Relaxed structures: InGaPAs

Films of InGaPAs with (11-20) faces were cut to different thicknesses. Each has the bulk's composition, and bare surfaces. Indices refer to the conventional cell of the ordered crystal (P3m1). The in-plane lattice was held at the bulk's, and all atoms relaxed.

The (11-20) surface of InGaPAs (P3m1), 4.1 Å film, relaxed in PBEsol (VASP):
8
Lattice="6.7027 0 0 0 7.0464 0 0 0 15.0343" pbc="T T F"
P 1.078 3.605 6.246
As 4.211 5.802 6.31
Ga 3.179 3.793 7.177
In 6.626 5.59 7.225
In 6.626 2.067 7.809
Ga 3.179 0.27 7.857
As 4.211 2.279 8.724
P 1.078 0.082 8.788

The (11-20) surface of InGaPAs (P3m1), 6.1 Å film, relaxed in PBEsol (VASP):
12
Lattice="6.7027 0 0 0 7.0464 0 0 0 17.0685" pbc="T T F"
P 1.008 3.369 6.269
As 4.09 6.031 6.308
In 6.587 5.529 6.815
Ga 3.151 3.889 6.928
As 4.219 2.33 8.534
In 0.219 2.423 8.534
Ga 3.439 6.948 8.534
P 1.034 7.036 8.534
Ga 3.151 3.889 10.141
In 6.587 5.529 10.254
P 1.008 3.369 10.8
As 4.09 6.031 10.761

The (11-20) surface of InGaPAs (P3m1), 8.1 Å film, relaxed in PBEsol (VASP):
16
Lattice="6.7027 0 0 0 7.0464 0 0 0 19.1028" pbc="T T F"
P 0.996 3.42 6.237
As 4.086 5.989 6.333
Ga 3.107 3.892 7.02
In 6.555 5.515 6.95
In 0.146 2.381 8.393
Ga 3.396 7.003 8.468
P 1.015 0.001 8.569
As 4.186 2.333 8.558
P 1.015 3.524 10.534
As 4.186 5.856 10.545
Ga 3.396 3.48 10.635
In 0.146 5.904 10.71
Ga 3.107 0.369 12.083
In 6.555 1.992 12.153
As 4.086 2.465 12.769
P 0.996 6.943 12.865
